Trigonal MnZnOTe from first principles

The starting structure is that of ZnO (P6_3mc), with half of the Zn replaced by Mn and half of the O replaced by Te in one ordered arrangement.

Structure relaxed by PBE in the program VASP. Relaxed separately: the machine-learned potential SevenNet-l3i5.

Computing times, on virtual CPUs of a shared server
Method | k-points | One run
PBE (VASP) | 11×11×6 | 1.8 min on 4 CPUs
SevenNet-l3i5 | n/a | under 1 s on 1 CPU
One run is the wall time to compute the 4-atom cell from scratch, at fixed geometry with those k-points, plus any analysis of its bands, orbitals and charges, which differs between methods.

The density of states is a broadened average over interpolated bands, and can be 20% or more from the value at the Fermi level itself. The formation energy's elemental references include antiferromagnetic fcc Mn. The spins were started parallel, and another order may lie lower.

Trigonal, P3m1 (No. 156), with a = 3.911 Å, c = 6.244 Å
O 1a (0, 0, 0.386)
Mn 1b (1/3, 2/3, 0.427)
Zn 1a (0, 0, 0.072)
Te 1b (1/3, 2/3, 0.876)

Property | Method and value
Formation energy (eV/atom) | PBE gives −0.601
Spin moment per atom (μB) | PBE gives 1.25
Volume per atom (Å³) | PBE gives 20.68, SevenNet-l3i5 gives 21.07
Bulk modulus (GPa) | SevenNet-l3i5 gives 49
Density of states at E_F (states/eV per atom) | PBE gives 0.07

It has no band gap in PBE.

At 0 K, SevenNet-l3i5 finds it unstable, with imaginary vibration in a supercell of 32 atoms (down to 36i cm⁻¹).